Computed properties of Sn2BO3Br (P321)

Sn2BO3Br was built from Pb2BO3Br (P321) by replacing Pb by Sn.

How was it computed?
r2SCAN: meta-GGA DFT (VASP), gave the structure
HSE06: hybrid DFT (VASP), relaxed for itself
PBEsol: plane-wave DFT (VASP), relaxed for itself

Computing times, on virtual CPUs of a shared Intel Xeon server
Method | k-points | One run
r2SCAN (VASP) | 6×6×4 | 2.4 min on 1 CPU
PBEsol (VASP) | 6×6×4 | 39 s on 1 CPU
LAK (VASP) | 6×6×4 | 1.9 min on 1 CPU
HSE06 (VASP) | 3×3×2 | 4.9 min on 1 CPU
DD-r2SCANH (VASP) | 4×4×2 | 1.7 min on 6 CPUs
RPA@r2SCAN (VASP) | n/a | 74 min on 16 CPUs
One run is the wall time to compute the 7-atom cell from scratch, at fixed geometry with those k-points, plus any analysis of its bands, orbitals and charges, which differs between methods. One run of DD-r2SCANH (VASP) leaves out the run for its permittivity. Semilocal runs correct the energies, forces and stresses of HSE06 (VASP) for a coarse k-mesh, and a single run's time leaves them out. The RPA's time for a cell covers about twenty starts of its program, on the primitive cell and several k-meshes, which count as one run.

The formation energy's elemental references include the Br2 molecule. The HSE06 k-mesh is coarse, which can put its gap about 0.1 eV off.

Where are the atoms?
The crystal is trigonal (P321). Its primitive cell in POSCAR format:
Sn2BO3Br
1.0
4.8764 0 0
-2.4382 4.2231 0
0 0 6.6276
B O Br Sn
1 3 1 2
Direct
0 0 0
0.7163 0 0
0 0.7163 0
0.2837 0.2837 0
0 0 0.5
0.3333 0.6667 0.2076
0.6667 0.3333 0.7924

Sn has 3 Br at 3.42 and 3 O at 2.23 Å; B has 2 Br at 3.31 and 3 O at 1.38 Å.

What does the calculation predict?
Property | Method and value
Band gap (eV) | r2SCAN gives 2.81, HSE06 gives 3.35, PBEsol gives 2.47
Formation energy (eV/atom) | r2SCAN gives −1.736, HSE06 gives −1.645, PBEsol gives −1.675
Volume per atom (Å³) | r2SCAN gives 19.50, HSE06 gives 19.70, PBEsol gives 18.90
Mean static permittivity | PBEsol gives 16.4
Bulk modulus (GPa) | r2SCAN gives 38, HSE06 gives 35, PBEsol gives 37
Harmonic-mean electron mass (m_e) | r2SCAN gives 0.799

In r2SCAN the gap is indirect; the valence edge is mainly Br p and Sn s; the conduction edge is mainly Sn p.

What is known of its stability?
At 0 K, PBEsol finds no imaginary vibration at the zone centre. The RPA's numerical error is about 5 meV per atom in a crystal with a clear gap and 15 in one without, or at times three times that, so it doesn't resolve smaller differences. In RPA@r2SCAN (VASP), at the r2SCAN geometry, this crystal's formation energy from the elements is −1.721 eV/atom.